Relaxed structures: LaYP2

One point defect at a time was put into LaYP2: Y vacancy; La vacancy. The perfect cell has 28 atoms. Its lattice was held, and the atoms relaxed.

LaYP2 (R-3m), relaxed in r2SCAN+D3(BJ):
{"group": "R-3m", "cell": {"a": 4.136, "c": 20.264}, "sites": [["La", "3a", 0, 0, 0], ["P", "6c", 0, 0, 0.2454], ["Y", "3b", 0, 0, 0.5]]}

A neutral Y vacancy in LaYP2 (R-3m), 28-atom cell, relaxed in r2SCAN:
{"group": "R-3", "cell": {"a": 10.996, "c": 20.359}, "sites": [["La", "3b", 0, 0, 0.5], ["La", "18f", 0.0501, 0.8146, 0.1625], ["P", "6c", 0, 0, 0.2535], ["P", "18f", 0.0464, 0.8092, 0.4118], ["P", "18f", 0.0513, 0.7979, 0.9193], ["Y", "18f", 0.0467, 0.8093, 0.6667]]}

A neutral Y vacancy in LaYP2 (R-3m), 28-atom cell, relaxed in PBEsol:
{"group": "R-3", "cell": {"a": 10.835, "c": 20.057}, "sites": [["La", "3a", 0, 0, 0], ["La", "18f", 0.0496, 0.2357, 0.6628], ["P", "6c", 0, 0, 0.2467], ["P", "18f", 0.0468, 0.2377, 0.9119], ["P", "18f", 0.0506, 0.2519, 0.4199], ["Y", "18f", 0.0466, 0.2366, 0.1666]]}

A neutral Y vacancy in LaYP2 (R-3m), 28-atom cell, relaxed in r2SCAN+D3(BJ):
{"group": "R-3", "cell": {"a": 10.942, "c": 20.264}, "sites": [["La", "3b", 0, 0, 0.5], ["La", "18f", 0.0498, 0.8144, 0.1626], ["P", "6c", 0, 0, 0.2536], ["P", "18f", 0.0467, 0.8092, 0.4118], ["P", "18f", 0.051, 0.7987, 0.9197], ["Y", "18f", 0.0468, 0.8094, 0.6666]]}

A neutral La vacancy in LaYP2 (R-3m), 28-atom cell, relaxed in r2SCAN:
{"group": "R-3", "cell": {"a": 10.996, "c": 20.359}, "sites": [["La", "18f", 0.051, 0.8067, 0.6664], ["P", "6c", 0, 0, 0.2463], ["P", "18f", 0.0458, 0.8091, 0.4209], ["P", "18f", 0.051, 0.8059, 0.9083], ["Y", "3b", 0, 0, 0.5], ["Y", "18f", 0.0498, 0.8142, 0.1653]]}

A neutral La vacancy in LaYP2 (R-3m), 28-atom cell, relaxed in PBEsol:
{"group": "R-3", "cell": {"a": 10.835, "c": 20.057}, "sites": [["La", "18f", 0.0509, 0.244, 0.6663], ["P", "6c", 0, 0, 0.2463], ["P", "18f", 0.0461, 0.2368, 0.4209], ["P", "18f", 0.0505, 0.2439, 0.9087], ["Y", "3b", 0, 0, 0.5], ["Y", "18f", 0.0494, 0.236, 0.1657]]}

A neutral La vacancy in LaYP2 (R-3m), 28-atom cell, relaxed in r2SCAN+D3(BJ):
{"group": "R-3", "cell": {"a": 10.942, "c": 20.264}, "sites": [["La", "18f", 0.0512, 0.8067, 0.6663], ["P", "6c", 0, 0, 0.2464], ["P", "18f", 0.046, 0.8092, 0.421], ["P", "18f", 0.0507, 0.8068, 0.9085], ["Y", "3b", 0, 0, 0.5], ["Y", "18f", 0.0496, 0.8139, 0.1655]]}
